Relaxed structures: Bi13O20

In Bi13O20, one Bi atom in 13 (4-fold site) was replaced by Sn or Te. All runs used one cell of 33 atoms, in which the atoms and the lattice relaxed.

Bi13O20 (I23), relaxed in PBE (VASP):
{"group": "I23", "cell": {"a": 10.468}, "sites": [["Bi", "2a", 0, 0, 0], ["Bi", "24f", 0.016, 0.3206, 0.1782], ["O", "8c", 0.1187, 0.1187, 0.8813], ["O", "8c", 0.1866, 0.1866, 0.1866], ["O", "24f", 0.0071, 0.2612, 0.6318]]}

Bi13O20 (I23), relaxed in rSCAN (VASP):
{"group": "I23", "cell": {"a": 10.281}, "sites": [["Bi", "2a", 0, 0, 0], ["Bi", "24f", 0.0145, 0.3217, 0.1763], ["O", "8c", 0.1197, 0.1197, 0.8803], ["O", "8c", 0.1852, 0.1852, 0.1852], ["O", "24f", 0.0082, 0.2563, 0.6326]]}

Bi13O20 (I23), relaxed in LDA (SIESTA) (doubtful: this method may have relaxed the cell to another structure than the given one):
{"group": "I23", "cell": {"a": 10.068}, "sites": [["Bi", "2a", 0, 0, 0], ["Bi", "24f", 0, 0.3227, 0.8311], ["O", "8c", 0.1398, 0.1398, 0.8602], ["O", "8c", 0.1491, 0.1491, 0.1491], ["O", "24f", 0.0035, 0.2438, 0.6336]]}

Sn substituting for Bi (4-fold site) in Bi13O20 (I23), 1 in 13, relaxed in PBE (VASP):
{"group": "I23", "cell": {"a": 10.4}, "sites": [["Bi", "24f", 0.0155, 0.3194, 0.1777], ["O", "8c", 0.1108, 0.1108, 0.8892], ["O", "8c", 0.1893, 0.1893, 0.1893], ["O", "24f", 0.01, 0.2564, 0.6323], ["Sn", "2a", 0, 0, 0]]}

Sn substituting for Bi (4-fold site) in Bi13O20 (I23), 1 in 13, relaxed in LDA (SIESTA):
{"group": "I23", "cell": {"a": 10.062}, "sites": [["Bi", "24f", 0.0098, 0.3224, 0.1741], ["O", "8c", 0.1134, 0.1134, 0.8866], ["O", "8c", 0.189, 0.189, 0.189], ["O", "24f", 0.0096, 0.2363, 0.6317], ["Sn", "2a", 0, 0, 0]]}

Te substituting for Bi (4-fold site) in Bi13O20 (I23), 1 in 13, relaxed in PBE (VASP):
{"group": "C2", "cell": {"a": 14.791, "b": 10.431, "c": 10.477, "beta": 133.95}, "sites": [["Bi", "4c", 0.0265, 0.6916, 0.8493], ["Bi", "4c", 0.0364, 0.3338, 0.2151], ["Bi", "4c", 0.1728, 0.6813, 0.6473], ["Bi", "4c", 0.1756, 0.3246, 0.7073], ["Bi", "4c", 0.1764, 0.0285, 0.5087], ["Bi", "4c", 0.1911, 0.9752, 0.8823], ["O", "4c", 0.0002, 0.7503, 0.6349], ["O", "4c", 0.0054, 0.26, 0.6403], ["O", "4c", 0.0619, 0.9119, 0.1859], ["O", "4c", 0.1163, 0.5007, 0.8859], ["O", "4c", 0.1418, 0.4927, 0.3891], ["O", "4c", 0.1748, 0.0374, 0.083], ["O", "4c", 0.199, 0.1956, 0.3994], ["O", "4c", 0.2126, 0.7866, 0.0045], ["O", "4c", 0.2497, 0.6399, 0.2586], ["O", "4c", 0.2498, 0.3658, 0.2473], ["Te", "2a", 0, 0.0298, 0]]}

Te substituting for Bi (4-fold site) in Bi13O20 (I23), 1 in 13, relaxed in rSCAN (VASP):
{"group": "C2", "cell": {"a": 14.557, "b": 10.199, "c": 10.312, "beta": 134.19}, "sites": [["Bi", "4c", 0.0243, 0.6899, 0.8483], ["Bi", "4c", 0.033, 0.3327, 0.2103], ["Bi", "4c", 0.1712, 0.6794, 0.6464], ["Bi", "4c", 0.1756, 0.028, 0.5084], ["Bi", "4c", 0.1762, 0.3266, 0.7083], ["Bi", "4c", 0.188, 0.976, 0.8766], ["O", "4c", 0.0008, 0.7564, 0.3657], ["O", "4c", 0.006, 0.2542, 0.6415], ["O", "4c", 0.0643, 0.9133, 0.1875], ["O", "4c", 0.1176, 0.5005, 0.8811], ["O", "4c", 0.1401, 0.4935, 0.3884], ["O", "4c", 0.1732, 0.0356, 0.0805], ["O", "4c", 0.2011, 0.1972, 0.402], ["O", "4c", 0.2124, 0.786, 0.003], ["O", "4c", 0.244, 0.6403, 0.2527], ["O", "4c", 0.2455, 0.3648, 0.241], ["Te", "2a", 0, 0.0326, 0]]}
